Relaxed structures: Mg

Films of Mg with (311) faces were cut to different thicknesses. Each has the bulk's composition, and bare surfaces. The in-plane lattice was held at the bulk's, and all atoms relaxed.

Mg (Fm-3m), relaxed in r2SCAN (VASP):
{"group": "Fm-3m", "cell": {"a": 4.488}, "sites": [["Mg", "4a", 0, 0, 0]]}

Mg (Fm-3m), relaxed in r2SCAN+D4 (VASP):
{"group": "Fm-3m", "cell": {"a": 4.481}, "sites": [["Mg", "4a", 0, 0, 0]]}

The (311) surface of Mg (Fm-3m), 5.4 Å film, relaxed in r2SCAN (VASP):
4
Lattice="5.4965 0 0 -0.9161 3.0383 0 0 0 17.0625" pbc="T T F"
Mg 2.62 0.79 6.707
Mg -0.103 1.626 7.759
Mg 2.851 2.517 9.304
Mg 1.045 0.315 10.356

The (311) surface of Mg (Fm-3m), 5.4 Å film, relaxed in PBEsol (VASP):
4
Lattice="5.5009 0 0 -0.9168 3.0407 0 0 0 17.0625" pbc="T T F"
Mg 2.633 0.794 6.702
Mg -0.106 1.627 7.744
Mg 2.856 2.52 9.319
Mg 1.034 0.312 10.36

The (311) surface of Mg (Fm-3m), 5.4 Å film, relaxed in r2SCAN+D4 (VASP):
4
Lattice="5.4882 0 0 -0.9147 3.0337 0 0 0 17.0625" pbc="T T F"
Mg 2.618 0.789 6.706
Mg -0.101 1.624 7.76
Mg 2.845 2.513 9.302
Mg 1.041 0.314 10.357

The (311) surface of Mg (Fm-3m), 6.8 Å film, relaxed in r2SCAN (VASP):
5
Lattice="5.4965 0 0 -0.9161 3.0383 0 0 0 18.4167" pbc="T T F"
Mg 2.601 0.784 6.65
Mg -0.096 1.628 7.85
Mg 2.748 2.486 9.208
Mg 1.012 0.305 10.567
Mg 3.811 1.149 11.767

The (311) surface of Mg (Fm-3m), 6.8 Å film, relaxed in PBEsol (VASP):
5
Lattice="5.5009 0 0 -0.9168 3.0407 0 0 0 18.4167" pbc="T T F"
Mg 2.622 0.791 6.629
Mg -0.087 1.632 7.845
Mg 2.75 2.488 9.208
Mg 1.004 0.303 10.572
Mg 3.796 1.144 11.787

The (311) surface of Mg (Fm-3m), 6.8 Å film, relaxed in r2SCAN+D4 (VASP):
5
Lattice="5.4882 0 0 -0.9147 3.0337 0 0 0 18.4167" pbc="T T F"
Mg 2.6 0.784 6.65
Mg -0.093 1.627 7.85
Mg 2.744 2.482 9.208
Mg 1.008 0.304 10.567
Mg 3.803 1.147 11.767

The (311) surface of Mg (Fm-3m), 8.1 Å film, relaxed in r2SCAN (VASP):
6
Lattice="5.4965 0 0 -0.9161 3.0383 0 0 0 19.7709" pbc="T T F"
Mg 2.564 0.773 6.663
Mg -0.143 1.614 7.813
Mg 2.73 2.48 9.278
Mg 0.935 0.282 10.493
Mg 3.807 1.148 11.958
Mg 1.101 1.989 13.108

The (311) surface of Mg (Fm-3m), 8.1 Å film, relaxed in PBEsol (VASP):
6
Lattice="5.5009 0 0 -0.9168 3.0407 0 0 0 19.7709" pbc="T T F"
Mg 2.599 0.784 6.64
Mg -0.126 1.62 7.797
Mg 2.737 2.484 9.277
Mg 0.931 0.281 10.494
Mg 3.794 1.144 11.974
Mg 1.069 1.981 13.131

The (311) surface of Mg (Fm-3m), 8.1 Å film, relaxed in r2SCAN+D4 (VASP):
6
Lattice="5.4882 0 0 -0.9147 3.0337 0 0 0 19.7709" pbc="T T F"
Mg 2.565 0.773 6.662
Mg -0.138 1.613 7.819
Mg 2.725 2.476 9.276
Mg 0.934 0.282 10.495
Mg 3.797 1.145 11.952
Mg 1.094 1.985 13.109

The (311) surface of Mg (Fm-3m), 9.5 Å film, relaxed in r2SCAN (VASP):
7
Lattice="5.4965 0 0 -0.9161 3.0383 0 0 0 21.1251" pbc="T T F"
Mg 2.548 0.768 6.599
Mg -0.152 1.611 7.837
Mg 2.69 2.468 9.232
Mg 0.916 0.276 10.563
Mg 3.723 1.122 11.893
Mg 1.068 1.979 13.288
Mg 3.865 2.822 14.526

The (311) surface of Mg (Fm-3m), 9.5 Å film, relaxed in PBEsol (VASP):
7
Lattice="5.5009 0 0 -0.9168 3.0407 0 0 0 21.1251" pbc="T T F"
Mg 2.585 0.78 6.568
Mg -0.135 1.618 7.817
Mg 2.702 2.473 9.228
Mg 0.917 0.276 10.563
Mg 3.715 1.12 11.897
Mg 1.051 1.976 13.308
Mg 3.832 2.814 14.557

The (311) surface of Mg (Fm-3m), 9.5 Å film, relaxed in r2SCAN+D4 (VASP):
7
Lattice="5.4882 0 0 -0.9147 3.0337 0 0 0 21.1251" pbc="T T F"
Mg 2.542 0.767 6.604
Mg -0.154 1.608 7.842
Mg 2.685 2.464 9.235
Mg 0.915 0.276 10.563
Mg 3.718 1.121 11.89
Mg 1.068 1.977 13.283
Mg 3.861 2.819 14.521
